Ge4SOSeTe (Pm)

This crystal was derived from Ge4S2SeTe (Pm; itself made from GeSe by substitution) by replacing 50% of the S by O in an ordered pattern.

Structure relaxed by rVV10 in our DFT code. Also run on that structure: the hybrid HSE06@PBE (GPAW) and MS2 (VASP).

Computing times, on virtual CPUs of a shared Intel Xeon (Granite Rapids) server
Method | k-points | One run
rVV10 (our DFT code) | 8×9×3 | 4.6 min on 1 CPU
MS2 (VASP) | 8×9×3 | not given
HSE06@PBE (GPAW) | 5×5×2 | not given
One run is the wall time to compute the 8-atom cell from scratch, at fixed geometry with those k-points, plus any analysis of its bands, orbitals and charges, which differs between methods.

A machine-learned potential finds that this structure, once disturbed, distorts and gains at least 39 meV per atom. The HSE06@PBE k-mesh misses a band edge, which was reached by a step of 0.08 eV along the rVV10 bands. Spin-orbit coupling is left out of the properties listed below, though the crystal holds Te. The formation energy's elemental references include the S8 molecule. The geometry comes from the rVV10 functional, which tends to make lattice constants too large, by up to about 3%.

The crystal is monoclinic (Pm). Its primitive cell in extended XYZ format, in Å:
8
Lattice="4.8681 0 -0.1937 0 3.7636 0 -0.492 0 10.4963" pbc="T T T"
O 2.667 1.882 8.316
S 0.109 0 7.137
Ge 0.054 1.882 1.255
Ge 3.509 0 8.932
Ge 2.853 0 4.021
Ge 1.679 1.882 6.664
Se 4.599 1.882 3.636
Te 2.035 0 1.249

Property | Method and value
Band gap (eV) | rVV10 gives 0.38, HSE06@PBE gives 0.78, MS2 gives 0.37
Formation energy (eV/atom) | rVV10 gives −0.419
Volume per atom (Å³) | rVV10 gives 23.99
Harmonic-mean electron mass (m_e) | MS2 gives 0.389

In rVV10 the gap is indirect; the valence edge is mainly Te p, Ge p and Ge s; the conduction edge is mainly Ge p.

At 0 K, rVV10 finds it unstable, with imaginary vibration at the zone centre (down to 128i cm⁻¹).